Trigonal CrNbO3 from first principles

This crystal was derived from MnNbO3 (R-3) by replacing Mn by Cu, then replacing Cu by Cr.

Method
Structure relaxed by PBEsol in the program VASP. Also run on that structure: rMS-RPBEl (VASP).

Computing times, on virtual CPUs of a shared AMD EPYC server
Method | k-points | One run
PBEsol (VASP) | 8×8×8 | not given
rMS-RPBEl (VASP) | 8×8×8 | not given
RPA@r2SCAN (VASP) | n/a | not given
PBEsol+DMFT (w2dynamics) | 8×8×8 | 20 min on 8 CPUs
One run is the wall time to compute the 10-atom cell from scratch, at fixed geometry with those k-points, plus any analysis of its bands, orbitals and charges, which differs between methods. The RPA's time for a cell covers about twenty starts of its program, on the primitive cell and several k-meshes, which count as one run. DMFT's k-points and times are for primitive cells, which can have fewer atoms, and one run covers its bands and all the iterations of its loop.

PBEsol often misses the gap of magnetic compounds like this one. Optical values are for the mean permittivity over polarisations, from direct transitions, broadened by 0.1 eV or more, and lack excitons, local fields and phonons. They have a k-mesh of their own (12×12×12), which can leave them a few per cent off. Free electrons have Gaussian fillings of 0.2 eV here, and an assumed damping of 0.1 eV. In tests on known metals, the reflectance of orange or red light was typically 5 points off, but up to 30 in coloured ones such as copper and gold. Where d or f shells are partly filled, semilocal DFT can put their empty levels several eV too low, or make an insulator a metal, and the spectrum is then far off. In tests on known crystals, the index and extinction at 193 nm were typically 0.1 off, and at times 0.6. rMS-RPBEl is a regularised meta-GGA “made simple”, meant for molecules on metals. The density of states is a broadened average over interpolated bands, and can be 20% or more from the value at the Fermi level itself. Bulk CrNbO3 was computed with parallel spins. At its relaxed geometry under PBEsol, one antiparallel start ends within 15 meV per magnetic atom, so the true order is left open.

Properties
Property | Method and value
Formation energy (eV/atom) | PBEsol gives −2.180
Spin moment per atom (μB) | PBEsol gives 0.48, rMS-RPBEl gives 0.42
Volume per atom (Å³) | PBEsol gives 10.38
Reflectance at 589 nm (%) | PBEsol gives 45.3
Refractive index at 589 nm | PBEsol gives 2.80
Extinction coefficient at 193 nm | PBEsol gives 1.24
Density of states at E_F (states/eV per atom) | PBEsol gives 0.45, rMS-RPBEl gives 0.39

It has no band gap in PBEsol, and the states at the Fermi level are mainly Nb d and Cr d. Dynamical mean-field theory (PBEsol+DMFT in w2dynamics; U = 5.7 eV and J = 0.7 eV on Cr d; U = 3.1 eV and J = 0.48 eV on Nb d; a static U of 8 eV on O p) describes the paramagnet at 600 K. Such results depend on U and J, and some true Mott insulators stay metals. The paramagnet is a bad metal, in which d electrons of Cr scatter too strongly to form quasiparticles, so it has no mass enhancement. It has unscreened d moments of up to 2.7 μB.

Stability
The RPA's numerical error is about 5 meV per atom in a crystal with a clear gap and 15 in one without (40 in a magnetic metal), or at times three times that, so it doesn't resolve smaller differences. Its formation energies count from magnetic elements whose own energies can be 0.1 to 0.2 eV per atom off. In RPA@r2SCAN (VASP), at the PBEsol geometry and so with some strain energy, this crystal's formation energy from the elements is −2.253 eV/atom.

Structure
data_CrNbO3
_symmetry_space_group_name_H-M 'R-3'
_symmetry_Int_Tables_number 148
_cell_length_a 4.979
_cell_length_b 4.979
_cell_length_c 14.501
_cell_angle_alpha 90
_cell_angle_beta 90
_cell_angle_gamma 120
loop_
_atom_site_label
_atom_site_fract_x
_atom_site_fract_y
_atom_site_fract_z
O1 0.3282 0.0138 0.2451
Cr1 0 0 0.1613
Nb1 0 0 0.3436